Relaxed structures: InGaO3

In InGaO3, one In atom in 8 was replaced by W or Pb. All runs used one cell of 40 atoms, in which the atoms and the lattice relaxed.

W substituting for In in InGaO3 (R3c), 1 in 8, spin-polarized, relaxed in PBEsol (Quantum ESPRESSO):
{"group": "R3", "cell": {"a": 10.547, "c": 13.82}, "sites": [["Ga", "3a", 0, 0, 0.36], ["Ga", "3a", 0, 0, 0.8562], ["Ga", "9b", 0.1657, 0.3356, 0.6886], ["Ga", "9b", 0.1666, 0.3358, 0.1872], ["In", "3a", 0, 0, 0.6381], ["In", "9b", 0.0021, 0.5021, 0.635], ["In", "9b", 0.167, 0.8315, 0.47], ["O", "9b", 0.0062, 0.8254, 0.0882], ["O", "9b", 0.0075, 0.6943, 0.5867], ["O", "9b", 0.0092, 0.1944, 0.5864], ["O", "9b", 0.0128, 0.3182, 0.085], ["O", "9b", 0.0157, 0.1528, 0.2478], ["O", "9b", 0.0222, 0.862, 0.754], ["O", "9b", 0.1769, 0.0292, 0.9194], ["O", "9b", 0.1772, 0.1502, 0.418], ["W", "3a", 0, 0, 0.1468]]}
